Relaxed structures: BaYBi

In BaYBi, every Bi atom was replaced by As, Sb or Pb. Each began in the structure of BaYBi, and the atoms and the lattice relaxed within its symmetry.

BaYBi (I4/mmm), relaxed in PBEsol (VASP):
{"group": "I4/mmm", "cell": {"a": 4.885, "c": 18.078}, "sites": [["Ba", "4e", 0, 0, 0.1755], ["Bi", "4e", 0, 0, 0.3795], ["Y", "4c", 0, 0.5, 0]]}

BaYBi (I4/mmm), relaxed in GAM (VASP):
{"group": "I4/mmm", "cell": {"a": 5.064, "c": 18.914}, "sites": [["Ba", "4e", 0, 0, 0.1672], ["Bi", "4e", 0, 0, 0.3778], ["Y", "4c", 0, 0.5, 0]]}

BaYAs (I4/mmm), relaxed in r2SCAN (VASP):
{"group": "I4/mmm", "cell": {"a": 4.671, "c": 17.23}, "sites": [["As", "4e", 0, 0, 0.3852], ["Ba", "4e", 0, 0, 0.1806], ["Y", "4c", 0, 0.5, 0]]}

BaYAs (I4/mmm), relaxed in PBEsol (VASP):
{"group": "I4/mmm", "cell": {"a": 4.586, "c": 17.004}, "sites": [["As", "4e", 0, 0, 0.3844], ["Ba", "4e", 0, 0, 0.1812], ["Y", "4c", 0, 0.5, 0]]}

BaYAs (I4/mmm), relaxed in GAM (VASP):
{"group": "I4/mmm", "cell": {"a": 4.75, "c": 17.801}, "sites": [["As", "4e", 0, 0, 0.3865], ["Ba", "4e", 0, 0, 0.1752], ["Y", "4c", 0, 0.5, 0]]}

BaYSb (I4/mmm), relaxed in PBEsol (VASP):
{"group": "I4/mmm", "cell": {"a": 4.812, "c": 17.817}, "sites": [["Ba", "4e", 0, 0, 0.177], ["Sb", "4e", 0, 0, 0.3814], ["Y", "4c", 0, 0.5, 0]]}

BaYSb (I4/mmm), relaxed in GAM (VASP):
{"group": "I4/mmm", "cell": {"a": 4.964, "c": 18.459}, "sites": [["Ba", "4e", 0, 0, 0.1711], ["Sb", "4e", 0, 0, 0.3811], ["Y", "4c", 0, 0.5, 0]]}

BaYPb (I4/mmm), relaxed in PBEsol (VASP):
{"group": "I4/mmm", "cell": {"a": 4.898, "c": 18.232}, "sites": [["Ba", "4e", 0, 0, 0.1753], ["Pb", "4e", 0, 0, 0.381], ["Y", "4c", 0, 0.5, 0]]}

BaYPb (I4/mmm), relaxed in GAM (VASP):
{"group": "I4/mmm", "cell": {"a": 5.074, "c": 19.145}, "sites": [["Ba", "4e", 0, 0, 0.1653], ["Pb", "4e", 0, 0, 0.3765], ["Y", "4c", 0, 0.5, 0]]}

BaYSb (I4/mmm), held on the lattice of BaYBi, relaxed in r2SCAN (VASP):
{"group": "I4/mmm", "cell": {"a": 4.988, "c": 18.287}, "sites": [["Ba", "4e", 0, 0, 0.1739], ["Sb", "4e", 0, 0, 0.383], ["Y", "4c", 0, 0.5, 0]]}

BaYSb (I4/mmm), held on the lattice of BaYBi, relaxed in PBEsol (VASP):
{"group": "I4/mmm", "cell": {"a": 4.885, "c": 18.078}, "sites": [["Ba", "4e", 0, 0, 0.1749], ["Sb", "4e", 0, 0, 0.3827], ["Y", "4c", 0, 0.5, 0]]}

BaYSb (I4/mmm), held on the lattice of BaYBi, relaxed in GAM (VASP):
{"group": "I4/mmm", "cell": {"a": 5.063, "c": 18.938}, "sites": [["Ba", "4e", 0, 0, 0.1655], ["Sb", "4e", 0, 0, 0.3834], ["Y", "4c", 0, 0.5, 0]]}
